Relaxed structures: LaRu2Si2

One point defect at a time was put into LaRu2Si2: Si vacancy; Ru vacancy; La vacancy. The perfect cell has 25 atoms. Its lattice was held, and the atoms relaxed.

A neutral Si vacancy in LaRu2Si2 (I4/mmm), 25-atom cell, relaxed in PBEsol (VASP):
{"group": "I4", "cell": {"a": 9.388, "c": 9.847}, "sites": [["La", "2a", 0, 0, 0.199], ["La", "8c", 0.1013, 0.702, 0.6987], ["Ru", "4b", 0, 0.5, 0.4491], ["Ru", "8c", 0.0976, 0.1935, 0.4504], ["Ru", "8c", 0.0992, 0.2012, 0.9509], ["Si", "2a", 0, 0, 0.8461], ["Si", "8c", 0.0989, 0.7007, 0.3379], ["Si", "8c", 0.1031, 0.698, 0.0606]]}

A neutral Ru vacancy in LaRu2Si2 (I4/mmm), 25-atom cell, relaxed in PBEsol (VASP):
{"group": "I-4", "cell": {"a": 9.388, "c": 9.847}, "sites": [["La", "2a", 0, 0, 0], ["La", "8g", 0.0995, 0.6989, 0.4967], ["Ru", "2d", 0, 0.5, 0.75], ["Ru", "8g", 0.1017, 0.1966, 0.2493], ["Ru", "8g", 0.102, 0.2007, 0.7501], ["Si", "4e", 0, 0, 0.3642], ["Si", "8g", 0.0966, 0.6929, 0.1486], ["Si", "8g", 0.0973, 0.6979, 0.8653]]}

A neutral La vacancy in LaRu2Si2 (I4/mmm), 25-atom cell, relaxed in PBEsol (VASP):
{"group": "I4/m", "cell": {"a": 9.388, "c": 9.847}, "sites": [["La", "8h", 0.1005, 0.6988, 0.5], ["Ru", "4d", 0, 0.5, 0.25], ["Ru", "16i", 0.0986, 0.199, 0.2501], ["Si", "4e", 0, 0, 0.3607], ["Si", "16i", 0.1016, 0.7004, 0.138]]}
